Relaxed structures: Cu2S

In Cu2S, every S atom was replaced by O, Se or Te. Each began in the structure of Cu2S, and the atoms and the lattice relaxed within its symmetry.

Cu2S (Fm-3m), unstable to distortion according to a learned potential, relaxed in PBE (VASP):
{"group": "Fm-3m", "cell": {"a": 5.581}, "sites": [["Cu", "8c", 0.25, 0.25, 0.25], ["S", "4a", 0, 0, 0]]}

Cu2O (Fm-3m), unstable to distortion according to a learned potential, relaxed in PBE (VASP):
{"group": "Fm-3m", "cell": {"a": 5.172}, "sites": [["Cu", "8c", 0.25, 0.25, 0.25], ["O", "4a", 0, 0, 0]]}

Cu2Se (Fm-3m), unstable to distortion according to a learned potential, relaxed in PBE (VASP):
{"group": "Fm-3m", "cell": {"a": 5.84}, "sites": [["Cu", "8c", 0.25, 0.25, 0.25], ["Se", "4a", 0, 0, 0]]}

Cu2Te (Fm-3m), unstable to distortion according to a learned potential, relaxed in PBE (VASP):
{"group": "Fm-3m", "cell": {"a": 6.177}, "sites": [["Cu", "8c", 0.25, 0.25, 0.25], ["Te", "4a", 0, 0, 0]]}

Cu2Se (Fm-3m), held on the lattice of Cu2S, relaxed in PBE (VASP):
{"group": "Fm-3m", "cell": {"a": 5.581}, "sites": [["Cu", "8c", 0.25, 0.25, 0.25], ["Se", "4a", 0, 0, 0]]}
